Relaxed structures: InGa6P2As5

One point defect at a time was put into InGa6P2As5: Ga vacancy (site 6 of 6); As vacancy (site 4 of 5). The perfect cell has 42 atoms. Its lattice was held, and the atoms relaxed.

InGa6P2As5 (Cm), relaxed in r2SCAN+D3(BJ):
{"group": "Cm", "cell": {"a": 17.385, "b": 3.991, "c": 9.769, "beta": 112.07}, "sites": [["As", "2a", 0.0743, 0.5, 0.9672], ["As", "2a", 0.1359, 0, 0.6673], ["As", "2a", 0.2865, 0, 0.1226], ["As", "2a", 0.426, 0, 0.535], ["As", "2a", 0.4999, 0.5, 0.2443], ["Ga", "2a", 0, 0, 0.9934], ["Ga", "2a", 0.0688, 0.5, 0.7131], ["Ga", "2a", 0.1434, 0, 0.4229], ["Ga", "2a", 0.2152, 0.5, 0.1571], ["Ga", "2a", 0.3535, 0.5, 0.5675], ["Ga", "2a", 0.4313, 0, 0.2894], ["In", "2a", 0.288, 0, 0.8572], ["P", "2a", 0.213, 0.5, 0.3978], ["P", "2a", 0.3643, 0.5, 0.8152]]}

A neutral Ga vacancy (site 6 of 6) in InGa6P2As5 (Cm), 42-atom cell, relaxed in r2SCAN:
41
Lattice="-3.6894 0 9.0979 8.742 6.0126 -0.0082 -8.742 6.0126 0.0082" pbc="T T T"
As 4.57 4.008 1.147
As -4.203 5.994 1.1
As 4.539 8.036 1.092
Ga -5.655 4.008 1.382
Ga 3.182 6.023 1.435
Ga -5.56 8.007 1.444
As -0.897 4.008 2.229
As -9.618 6.01 2.228
As -0.876 8.019 2.219
Ga -2.273 1.998 2.617
Ga -2.273 6.019 2.617
Ga -2.24 10.021 2.695
P -6.505 4.008 3.62
P 2.29 5.999 3.645
P -6.452 8.03 3.653
Ga 0.966 4.008 3.864
Ga -7.814 6.011 3.925
Ga 0.928 8.018 3.916
As -3.26 2.01 4.865
As -3.261 6.006 4.865
As -3.056 10.021 5.001
Ga -4.673 4.008 5.16
Ga 4.155 5.974 5.183
Ga -4.587 8.056 5.191
As -0.073 4.008 6.085
As -8.987 5.849 6.074
As -0.245 8.18 6.066
Ga -1.41 1.961 6.478
Ga -1.41 6.056 6.478
P -5.409 4.008 7.411
P 3.356 6.031 7.41
P -5.386 7.998 7.419
In -6.957 5.999 7.742
In 1.785 8.03 7.734
In 1.892 4.008 7.818
As -2.198 10.021 8.583
As -2.272 2.003 8.791
As -2.272 6.014 8.791
Ga -3.682 4.008 9.034
Ga -3.628 8.069 9.019
Ga -3.628 11.973 9.019

A neutral Ga vacancy (site 6 of 6) in InGa6P2As5 (Cm), 42-atom cell, relaxed in PBEsol:
41
Lattice="-3.6779 0 9.0819 8.7177 6.0002 -0.007 -8.7177 6.0002 0.007" pbc="T T T"
As -4.191 5.979 1.088
As 4.526 8.021 1.081
As 4.563 4 1.167
Ga -5.654 4 1.357
Ga 3.166 6.012 1.441
Ga -5.552 7.988 1.448
As -0.889 4 2.221
As -9.58 5.99 2.221
As -0.862 8.01 2.214
Ga -2.261 1.989 2.608
Ga -2.261 6.011 2.608
Ga -2.234 10 2.729
P -6.492 4 3.6
P 2.288 5.99 3.653
P -6.43 8.011 3.66
Ga 0.97 4 3.861
Ga -7.795 5.998 3.939
Ga 0.923 8.002 3.932
As -3.245 2.002 4.856
As -3.245 5.998 4.856
Ga -4.663 4 5.138
As -2.967 10 5.074
Ga 4.158 5.946 5.176
Ga -4.56 8.055 5.183
As -0.07 4 6.081
As -9.016 5.762 6.07
As -0.299 8.239 6.063
Ga -1.386 1.941 6.464
Ga -1.386 6.059 6.464
P -5.405 4 7.384
P 3.339 6.022 7.395
P -5.379 7.978 7.402
In -6.956 5.985 7.707
In 1.762 8.015 7.7
In 1.886 4 7.818
As -2.169 10 8.488
As -2.264 1.997 8.772
As -2.264 6.004 8.772
Ga -3.679 4 9.007
Ga -3.616 8.062 8.993
Ga -3.616 11.939 8.993

A neutral Ga vacancy (site 6 of 6) in InGa6P2As5 (Cm), 42-atom cell, relaxed in r2SCAN+D3(BJ):
41
Lattice="-3.6657 0 9.0556 8.6924 5.9859 -0.0055 -8.6924 5.9859 0.0055" pbc="T T T"
As -4.179 5.967 1.093
As 4.513 8.001 1.087
As 4.546 3.991 1.154
Ga -5.626 3.991 1.368
Ga 3.162 5.996 1.433
Ga -5.53 7.971 1.439
As -0.889 3.991 2.217
As -9.558 5.982 2.212
As -0.866 7.985 2.207
Ga -2.256 1.988 2.602
Ga -2.256 5.993 2.602
Ga -2.222 9.976 2.692
P -6.47 3.991 3.598
P 2.279 5.974 3.636
P -6.413 7.993 3.641
Ga 0.963 3.991 3.848
Ga -7.77 5.985 3.91
Ga 0.922 7.982 3.904
As -3.239 2.001 4.839
As -3.239 5.98 4.839
As -3.009 9.976 5.001
Ga -4.646 3.991 5.13
Ga 4.14 5.942 5.161
Ga -4.553 8.025 5.167
As -8.956 5.8 6.044
As -0.264 8.167 6.038
As -0.071 3.991 6.06
Ga -1.397 1.949 6.448
Ga -1.397 6.032 6.448
P -5.378 3.991 7.371
P 3.337 6.007 7.377
P -5.356 7.96 7.383
In -6.925 5.97 7.699
In 1.767 7.997 7.693
In 1.883 3.991 7.789
As -2.175 9.976 8.521
As -2.255 1.994 8.75
As -2.255 5.987 8.75
Ga -3.66 3.991 8.989
Ga -3.602 8.035 8.973
Ga -3.602 11.918 8.973

A neutral As vacancy (site 4 of 5) in InGa6P2As5 (Cm), 42-atom cell, relaxed in r2SCAN:
41
Lattice="-3.6894 0 9.0979 8.742 6.0126 -0.0082 -8.742 6.0126 0.0082" pbc="T T T"
As 4.545 4.008 1.085
As -4.059 5.977 1.225
As 4.683 8.052 1.217
Ga -5.502 4.008 1.452
Ga 3.235 6.041 1.497
Ga -5.507 7.989 1.505
As -0.904 8.024 2.245
As -0.904 12.018 2.245
Ga -2.299 10.021 2.628
Ga -2.001 2.187 2.713
Ga -2.001 5.83 2.713
P -6.463 4.008 3.639
Ga 0.467 4.008 3.624
P 2.135 5.951 3.591
P -6.607 8.079 3.6
Ga -7.779 6.002 3.847
Ga 0.963 8.027 3.839
As -3.287 1.982 4.844
As -3.287 6.035 4.844
As -3.293 10.021 4.863
Ga 4.009 5.981 5.123
Ga -4.733 8.049 5.131
Ga -4.63 4.008 5.167
As -0.167 4.008 6.028
As -8.819 6.007 6.089
As -0.077 8.022 6.081
Ga -1.469 1.98 6.479
Ga -1.469 6.037 6.479
Ga -1.435 10.021 6.483
P -5.399 4.008 7.438
P 3.346 6.006 7.402
P -5.396 8.023 7.41
In 1.834 4.008 7.738
In -6.886 6.034 7.859
In 1.856 7.995 7.85
Ga -3.466 4.008 8.718
As -2.236 1.937 8.842
As -2.236 6.08 8.842
As -2.241 10.021 8.81
Ga -3.696 8.059 9.058
Ga -3.696 11.983 9.058

A neutral As vacancy (site 4 of 5) in InGa6P2As5 (Cm), 42-atom cell, relaxed in PBEsol:
41
Lattice="-3.6779 0 9.0819 8.7177 6.0002 -0.007 -8.7177 6.0002 0.007" pbc="T T T"
As 4.536 4 1.074
As -4.033 5.96 1.237
As 4.685 8.041 1.23
Ga -5.487 4 1.45
Ga 3.234 6.033 1.497
Ga -5.484 7.968 1.504
As -0.912 0.008 2.242
As -0.912 7.992 2.242
Ga -2.291 10 2.622
Ga -1.963 2.236 2.705
Ga -1.963 5.764 2.705
P -6.449 4 3.634
Ga 0.484 4 3.616
P 2.123 5.934 3.584
P -6.595 8.067 3.591
Ga -7.76 5.989 3.834
Ga 0.958 8.011 3.827
As -3.28 1.981 4.82
As -3.28 6.019 4.82
As -3.285 10 4.855
Ga 3.995 5.969 5.107
Ga -4.723 8.031 5.114
Ga -4.621 4 5.165
As -0.169 4 6.011
As -8.796 5.999 6.076
As -0.078 8.002 6.069
Ga -1.477 1.977 6.47
Ga -1.477 6.023 6.47
Ga -1.429 10 6.475
P -5.392 4 7.43
P 3.335 5.999 7.384
P -5.383 8.001 7.391
In 1.834 4 7.713
In -6.873 6.021 7.849
In 1.845 7.98 7.842
Ga -3.467 4 8.731
As -2.226 1.928 8.834
As -2.226 6.073 8.834
As -2.234 10 8.798
Ga -3.69 8.043 9.042
Ga -3.69 11.958 9.042

A neutral As vacancy (site 4 of 5) in InGa6P2As5 (Cm), 42-atom cell, relaxed in r2SCAN+D3(BJ):
41
Lattice="-3.6657 0 9.0556 8.6924 5.9859 -0.0055 -8.6924 5.9859 0.0055" pbc="T T T"
As 4.52 3.991 1.075
As -4.024 5.948 1.226
As 4.668 8.019 1.221
Ga -5.466 3.991 1.448
Ga 3.221 6.016 1.496
Ga -5.471 7.951 1.502
As -0.897 7.99 2.235
As -0.897 11.963 2.235
Ga -2.287 9.976 2.614
Ga -1.972 2.185 2.703
Ga -1.972 5.796 2.703
P -6.425 3.991 3.625
Ga 0.418 3.991 3.577
P 2.112 5.914 3.573
P -6.581 8.053 3.579
Ga -7.731 5.977 3.827
Ga 0.961 7.99 3.822
As -3.267 1.971 4.818
As -3.267 6.01 4.818
As -3.274 9.976 4.838
Ga -4.599 3.991 5.146
Ga 3.981 5.952 5.093
Ga -4.711 8.015 5.098
As -0.169 3.991 5.988
As -8.768 5.982 6.059
As -0.076 7.985 6.053
Ga -1.463 1.972 6.453
Ga -1.463 6.009 6.453
Ga -1.425 9.976 6.453
P -5.362 3.991 7.41
P 3.332 5.98 7.366
P -5.36 7.987 7.371
In 1.823 3.991 7.692
In -6.845 6.007 7.823
In 1.847 7.96 7.817
Ga -3.445 3.991 8.701
As -2.218 1.926 8.809
As -2.218 6.055 8.809
As -2.219 9.976 8.772
Ga -3.671 8.025 9.015
Ga -3.671 11.927 9.015
